Crystal record: CaSc2HfO6 (R-3)

This crystal was modelled from MgLa2HfO6 (R-3) by replacing La by Sc, then replacing Mg by Ca.

We optimised the atoms and lattice with plane-wave r2SCAN in our DFT code, keeping the symmetry. We then ran G0W0@PBEsol (VASP) and the hybrid DD-PBE0+SOC (our DFT code) on the result. For comparison we relaxed it with PBEsol (our DFT code).

Computing times, on virtual CPUs of a shared AMD EPYC server
Method | k-points | One run
r2SCAN (our DFT code) | 6×6×6 | 53 s on 1 CPU
PBEsol (our DFT code) | 6×6×6 | 28 s on 1 CPU
r2SCAN (our DFT code, second run) | 6×6×6 | 30 s on 1 CPU
TM (VASP) | 6×6×6 | not given
HSE06 (our DFT code) | 4×4×4 | 58 s on 1 CPU
DD-PBE0+SOC (our DFT code) | 4×4×4 | 3.3 min on 4 CPUs
G0W0@PBEsol (VASP) | 4×4×4 | not given
G0W0+BSE (VASP) | 5×5×5 | not given
One run is the wall time to compute the 10-atom cell from scratch, at fixed geometry with those k-points, plus any analysis of its bands, orbitals and charges, which differs between methods. One run of DD-PBE0+SOC (our DFT code) leaves out the run for its permittivity. The time of a method with +BSE in its name includes its semilocal bands and screening, but not the run whose gap it borrows.

The G0W0@PBEsol gap is rough, as its basis and k-mesh aren't fully converged. DD-PBE0 is a dielectric-dependent global hybrid on PBE, whose share of exact exchange is 1/ε∞. By the cell's electronic permittivity in r2SCAN, 1/ε∞ is 27.5%.

Property | Method and value
Band gap (eV) | r2SCAN gives 5.04, G0W0@PBEsol gives 6.67, PBEsol gives 4.48, DD-PBE0+SOC gives 7.24
Formation energy (eV/atom) | r2SCAN gives −3.669, PBEsol gives −3.456
Volume per atom (Å³) | r2SCAN gives 13.96, PBEsol gives 13.78
Mean static permittivity | r2SCAN gives 14.7, PBEsol gives 15.8
Bulk modulus (GPa) | PBEsol gives 109
Harmonic-mean electron mass (m_e) | r2SCAN gives 1.538, PBEsol gives 1.472
Long-wavelength refractive index | r2SCAN gives 1.91, PBEsol gives 1.98
Shear modulus (GPa) | PBEsol gives 63
Debye temperature from elasticity (K) | PBEsol gives 496

In r2SCAN the gap is nearly direct; the valence edge is mainly O p; the conduction edge is mainly Sc d. Excitons were added by the Bethe-Salpeter equation (G0W0+BSE, in VASP), on PBEsol bands moved rigidly to the gap of G0W0@PBEsol. In tests, such excitons' binding energies lay up to 35% above those of published calculations. The ions are held still. In a polar crystal their screening weakens the real binding, at times severalfold if it is well under 1 eV. The equation's k-mesh and limited bands can put its refractive index 5% off, or 10% near the absorption edge. Too narrow a borrowed gap puts the excitons too low by as much, and an index too high. In G0W0+BSE, the lowest direct exciton's binding energy is 0.88 eV, the lowest bright exciton's energy is 5.89 eV and the mean refractive index at 589 nm is 1.97. The binding energy counts from the smallest direct gap, and that exciton is dark or weak.

At 0 K, r2SCAN finds no imaginary vibration at the zone centre.

data_CaSc2HfO6
_symmetry_space_group_name_H-M 'R-3'
_symmetry_Int_Tables_number 148
_cell_length_a 5.443
_cell_length_b 5.443
_cell_length_c 16.326
_cell_angle_alpha 90
_cell_angle_beta 90
_cell_angle_gamma 120
loop_
_atom_site_label
_atom_site_fract_x
_atom_site_fract_y
_atom_site_fract_z
O1 0.0156 0.3202 0.1024
Ca1 0 0 0
Sc1 0 0 0.1893
Hf1 0 0 0.5

Ca has 6 O at 2.39 Å; Hf has 6 O at 2.09 Å; Sc has 6 O at 2.05 to 2.22 Å.